Relaxed structures: CdBiS2Cl

In CdBiS2Cl, one Cl atom in 6 was replaced by Te or I. All runs used one cell of 30 atoms, in which the atoms and the lattice relaxed.

CdBiS2Cl (C2/m), relaxed in PBEsol:
{"group": "C2/m", "cell": {"a": 12.693, "b": 3.952, "c": 9.303, "beta": 90.1}, "sites": [["Bi", "4i", 0.2271, 0.5, 0.7939], ["Cd", "2a", 0, 0, 0], ["Cd", "2c", 0, 0, 0.5], ["Cl", "4i", 0.1364, 0.5, 0.4279], ["S", "4i", 0.0844, 0, 0.7485], ["S", "4i", 0.1438, 0.5, 0.0523]]}

CdBiS2Cl (C2/m), relaxed in r2SCAN+D3(BJ)-ATM:
{"group": "C2/m", "cell": {"a": 12.755, "b": 3.97, "c": 9.432, "beta": 90.01}, "sites": [["Bi", "4i", 0.2243, 0.5, 0.2034], ["Cd", "2a", 0, 0, 0], ["Cd", "2c", 0, 0, 0.5], ["Cl", "4i", 0.1347, 0.5, 0.5716], ["S", "4i", 0.0841, 0, 0.2508], ["S", "4i", 0.1434, 0.5, 0.9481]]}

CdBiS2Cl (C2/m), relaxed in LC-ωPBE:
{"group": "C2/m", "cell": {"a": 12.761, "b": 3.938, "c": 9.464, "beta": 90.12}, "sites": [["Bi", "4i", 0.2187, 0.5, 0.8], ["Cd", "2a", 0, 0, 0], ["Cd", "2c", 0, 0, 0.5], ["Cl", "4i", 0.1311, 0.5, 0.4296], ["S", "4i", 0.0842, 0, 0.7516], ["S", "4i", 0.1434, 0.5, 0.0481]]}

Te substituting for Cl in CdBiS2Cl (C2/m), 1 in 6, spin-polarized, relaxed in HSE06:
30
Lattice="6.5033 5.9798 0.0012 -6.5033 5.9798 -0.0012 -0.0891 0 9.712" pbc="T T T"
Cd 0.014 3.977 0.004
Cd 0.014 7.983 0.004
S 1.851 1.983 0.528
S 1.852 5.98 0.473
S 1.851 9.977 0.528
Bi -2.907 5.98 1.82
Bi 3.658 3.999 1.899
Bi 3.658 7.961 1.899
S -1.128 3.985 2.362
S 5.402 5.98 2.384
S -1.128 7.975 2.362
Cl 1.688 5.98 4.11
Cl 1.654 1.961 4.194
Cl 1.654 9.998 4.194
Cd 0.017 3.93 4.799
Cd 0.017 8.03 4.799
Cd 6.423 5.98 4.885
Cl -1.719 1.942 5.523
Cl -1.719 10.018 5.523
Te -1.831 5.98 5.729
S 1.024 4 7.321
S -5.482 5.98 7.345
S 1.024 7.96 7.321
Bi -3.743 3.987 7.836
Bi 2.771 5.98 7.811
Bi -3.743 7.973 7.836
S -1.95 1.995 9.225
S -1.956 5.98 9.181
S -1.95 9.964 9.225
Cd 6.401 5.98 9.706

Te substituting for Cl in CdBiS2Cl (C2/m), 1 in 6, spin-polarized, relaxed in PBEsol:
30
Lattice="6.382 5.9522 -0.015 -6.382 5.9522 0.015 -0.1118 0 9.3343" pbc="T T T"
Cd -6.347 5.952 0.063
S 1.828 1.987 0.543
S 1.849 5.952 0.467
S 1.828 9.917 0.543
Bi 3.475 3.991 1.895
Bi 3.475 7.913 1.895
Bi -2.847 5.952 1.965
S -1.06 3.94 2.287
S 5.295 5.952 2.335
S -1.06 7.965 2.287
Cl 1.737 5.952 3.947
Cl 1.652 1.988 4.04
Cl 1.652 9.917 4.04
Cd -0.017 3.93 4.633
Cd -0.017 7.975 4.633
Cd 6.27 5.952 4.704
Cl -1.82 1.946 5.337
Te -2.006 5.952 5.275
Cl -1.82 9.958 5.337
S 0.989 3.986 6.981
S 0.989 7.919 6.981
S -5.407 5.952 7.055
Bi 2.829 5.952 7.401
Bi -3.595 3.972 7.466
Bi -3.595 7.932 7.466
S -1.944 1.969 8.846
S -1.936 5.952 8.824
S -1.944 9.935 8.846
Cd -0.096 3.952 9.296
Cd -0.096 7.952 9.296

Te substituting for Cl in CdBiS2Cl (C2/m), 1 in 6, spin-polarized, relaxed in r2SCAN:
30
Lattice="6.4595 5.9939 -0.0046 -6.4595 5.9939 0.0046 -0.0971 0 9.6482" pbc="T T T"
Cd 6.449 5.994 -0.002
S 1.833 1.987 0.539
S 1.838 5.994 0.471
S 1.833 10 0.539
Bi 3.607 4.007 1.912
Bi -2.906 5.994 1.854
Bi 3.607 7.981 1.912
S -1.098 3.986 2.363
S 5.377 5.994 2.387
S -1.098 8.001 2.363
Cl 1.711 5.994 4.095
Cl 1.677 1.962 4.172
Cl 1.677 10.026 4.172
Cd 0.015 3.932 4.767
Cd 6.371 5.994 4.849
Cd 0.015 8.056 4.767
Cl -1.753 1.95 5.486
Cl -1.753 10.037 5.486
Te -1.855 5.994 5.666
S 0.995 4.009 7.246
S 0.995 7.978 7.246
S -5.476 5.994 7.286
Bi 2.775 5.994 7.722
Bi -3.705 3.997 7.758
Bi -3.705 7.99 7.758
S -1.947 5.994 9.126
S -1.944 1.998 9.155
S -1.944 9.989 9.155
Cd -0.086 3.987 9.643
Cd -0.086 8.001 9.643

Te substituting for Cl in CdBiS2Cl (C2/m), 1 in 6, spin-polarized, relaxed in r2SCAN+D3(BJ)-ATM:
30
Lattice="6.4001 5.9731 -0.002 -6.4001 5.9731 0.002 -0.0924 0 9.5609" pbc="T T T"
Cd 6.391 5.973 0.006
S 1.816 1.981 0.542
S 1.824 5.973 0.467
S 1.816 9.965 0.542
Bi 3.548 3.994 1.919
Bi -2.899 5.973 1.863
Bi 3.548 7.953 1.919
S -1.083 3.969 2.349
S -1.083 7.977 2.349
S 5.328 5.973 2.383
Cl 1.693 1.952 4.131
Cl 1.728 5.973 4.053
Cl 1.693 9.994 4.131
Cd 0.022 3.915 4.718
Cd 0.022 8.031 4.718
Cd 6.307 5.973 4.813
Cl -1.769 1.949 5.447
Cl -1.769 9.998 5.447
Te -1.852 5.973 5.605
S 0.985 3.998 7.166
S -5.427 5.973 7.209
S 0.985 7.949 7.166
Bi 2.78 5.973 7.628
Bi -3.646 3.981 7.666
Bi -3.646 7.965 7.666
S -1.928 5.973 9.043
S -1.926 1.989 9.07
S -1.926 9.957 9.07
Cd -0.083 3.974 9.551
Cd -0.083 7.972 9.551

Te substituting for Cl in CdBiS2Cl (C2/m), 1 in 6, spin-polarized, relaxed in LC-ωPBE:
30
Lattice="6.4223 5.9225 0.0012 -6.4223 5.9225 -0.0012 -0.0881 0 9.6302" pbc="T T T"
Cd 0.011 3.946 0.003
Cd 0.011 7.899 0.003
S 1.826 5.922 0.446
S 1.82 1.964 0.492
S 1.82 9.881 0.492
Bi -2.835 5.922 1.816
Bi 3.641 3.961 1.907
Bi 3.641 7.884 1.907
S -1.097 3.942 2.339
S -1.097 7.903 2.339
S 5.348 5.922 2.374
Cl 1.702 5.922 4.099
Cl 1.638 1.952 4.162
Cl 1.638 9.893 4.162
Cd 0.021 3.904 4.758
Cd 0.021 7.941 4.758
Cd 6.343 5.922 4.852
Cl -1.71 1.931 5.466
Cl -1.71 9.914 5.466
Te -1.812 5.922 5.624
S 0.999 3.956 7.262
S -5.424 5.922 7.276
S 0.999 7.889 7.262
Bi 2.713 5.922 7.736
Bi -3.734 3.936 7.763
Bi -3.734 7.909 7.763
S -1.929 5.922 9.141
S -1.928 1.971 9.178
S -1.928 9.874 9.178
Cd 6.311 5.922 9.619

I substituting for Cl in CdBiS2Cl (C2/m), 1 in 6, relaxed in HSE06:
30
Lattice="6.5305 5.9885 -0.0276 -6.5305 5.9885 0.0276 -0.1315 0 9.6715" pbc="T T T"
Cd -6.519 5.988 0.043
S 1.862 1.996 0.522
S 1.874 5.988 0.469
S 1.862 9.981 0.522
Bi 3.675 3.999 1.867
Bi -2.846 5.988 1.924
Bi 3.675 7.978 1.867
S -1.106 3.976 2.359
S 5.413 5.988 2.351
S -1.106 8.001 2.359
Cl 1.605 1.97 4.129
Cl 1.623 5.988 4.147
Cl 1.605 10.007 4.129
Cd 0.021 3.915 4.804
Cd 6.435 5.988 4.837
Cd 0.021 8.062 4.804
Cl -1.741 1.969 5.502
I -1.996 5.988 5.487
Cl -1.741 10.008 5.502
S 0.999 3.991 7.289
S -5.541 5.988 7.344
S 0.999 7.986 7.289
Bi -3.797 3.996 7.849
Bi 2.743 5.988 7.765
Bi -3.797 7.981 7.849
S -2.003 1.99 9.187
S -2.005 5.988 9.203
S -2.003 9.987 9.187
Cd -0.126 3.991 9.662
Cd -0.126 7.986 9.662

I substituting for Cl in CdBiS2Cl (C2/m), 1 in 6, relaxed in PBEsol:
30
Lattice="6.3916 5.9538 -0.0162 -6.3916 5.9538 0.0162 -0.1128 0 9.4085" pbc="T T T"
Cd -6.382 5.954 0.034
S 1.818 1.988 0.533
S 1.838 5.954 0.47
S 1.818 9.92 0.533
Bi 3.508 3.983 1.905
Bi -2.876 5.954 1.93
Bi 3.508 7.925 1.905
S -1.077 3.95 2.327
S 5.308 5.954 2.344
S -1.077 7.958 2.327
Cl 1.656 1.955 4.008
Cl 1.7 5.954 4.003
Cl 1.656 9.952 4.008
Cd 0.046 3.883 4.654
Cd 6.286 5.954 4.732
Cd 0.046 8.025 4.654
I -1.962 5.954 5.329
Cl -1.787 1.968 5.372
Cl -1.787 9.94 5.372
S 0.981 3.976 7.052
S -5.42 5.954 7.1
S 0.981 7.932 7.052
Bi 2.794 5.954 7.482
Bi -3.628 3.958 7.565
Bi -3.628 7.95 7.565
S -1.948 1.973 8.926
S -1.948 5.954 8.93
S -1.948 9.934 8.926
Cd -0.113 3.972 9.396
Cd -0.113 7.935 9.396

I substituting for Cl in CdBiS2Cl (C2/m), 1 in 6, relaxed in r2SCAN:
30
Lattice="6.4865 5.9995 -0.0215 -6.4865 5.9995 0.0215 -0.1218 0 9.6241" pbc="T T T"
Cd -6.477 5.999 0.039
S 1.84 2 0.532
S 1.856 5.999 0.474
S 1.84 9.999 0.532
Bi 3.623 4.009 1.894
Bi -2.853 5.999 1.934
Bi 3.623 7.99 1.894
S -1.085 3.98 2.365
S 5.389 5.999 2.369
S -1.085 8.019 2.365
Cl 1.629 1.971 4.105
Cl 1.668 5.999 4.117
Cl 1.629 10.028 4.105
Cd 0.034 3.918 4.771
Cd 6.389 5.999 4.825
Cd 0.034 8.081 4.771
Cl -1.764 1.977 5.478
I -1.976 5.999 5.46
Cl -1.764 10.022 5.478
S 0.988 3.999 7.232
S 0.988 8 7.232
S -5.515 5.999 7.285
Bi 2.764 5.999 7.701
Bi -3.746 3.996 7.784
Bi -3.746 8.003 7.784
S -1.978 1.992 9.135
S -1.978 10.007 9.135
S -1.976 5.999 9.151
Cd -0.12 4.001 9.612
Cd -0.12 7.998 9.612

I substituting for Cl in CdBiS2Cl (C2/m), 1 in 6, relaxed in r2SCAN+D3(BJ)-ATM:
30
Lattice="6.4294 5.9801 -0.0127 -6.4294 5.9801 0.0127 -0.1079 0 9.5427" pbc="T T T"
Cd -6.422 5.98 0.032
S 1.824 1.994 0.534
S 1.843 5.98 0.474
S 1.824 9.966 0.534
Bi 3.566 3.997 1.908
Bi -2.852 5.98 1.933
Bi 3.566 7.963 1.908
S -1.075 3.966 2.353
S 5.341 5.98 2.372
S -1.075 7.994 2.353
Cl 1.647 1.963 4.065
Cl 1.697 5.98 4.071
Cl 1.647 9.997 4.065
Cd 0.049 3.903 4.723
Cd 0.049 8.057 4.723
Cd 6.329 5.98 4.799
Cl -1.775 1.976 5.441
I -1.953 5.98 5.415
Cl -1.775 9.984 5.441
S 0.99 3.989 7.16
S -5.457 5.98 7.205
S 0.99 7.972 7.16
Bi 2.778 5.98 7.617
Bi -3.681 3.978 7.694
Bi -3.681 7.982 7.694
S -1.951 1.985 9.055
S -1.949 5.98 9.068
S -1.951 9.975 9.055
Cd -0.107 3.99 9.529
Cd -0.107 7.971 9.529

I substituting for Cl in CdBiS2Cl (C2/m), 1 in 6, relaxed in LC-ωPBE:
30
Lattice="6.4362 5.9304 -0.0219 -6.4362 5.9304 0.0219 -0.1215 0 9.577" pbc="T T T"
Cd -6.429 5.93 0.033
S 1.839 5.93 0.44
S 1.826 1.978 0.489
S 1.826 9.882 0.489
Bi 3.645 3.96 1.878
Bi -2.786 5.93 1.918
Bi 3.645 7.9 1.878
S -1.079 3.939 2.341
S 5.347 5.93 2.344
S -1.079 7.922 2.341
Cl 1.605 1.952 4.096
Cl 1.637 5.93 4.111
Cl 1.605 9.908 4.096
Cd 0.032 3.88 4.75
Cd 0.032 7.98 4.75
Cd 6.343 5.93 4.8
Cl -1.73 1.957 5.437
I -1.938 5.93 5.437
Cl -1.73 9.903 5.437
S 0.978 3.953 7.211
S 0.978 7.908 7.211
S -5.464 5.93 7.257
Bi 2.686 5.93 7.676
Bi -3.762 3.948 7.752
Bi -3.762 7.912 7.752
S -1.966 1.969 9.127
S -1.97 5.93 9.137
S -1.966 9.891 9.127
Cd -0.122 3.957 9.565
Cd -0.122 7.904 9.565
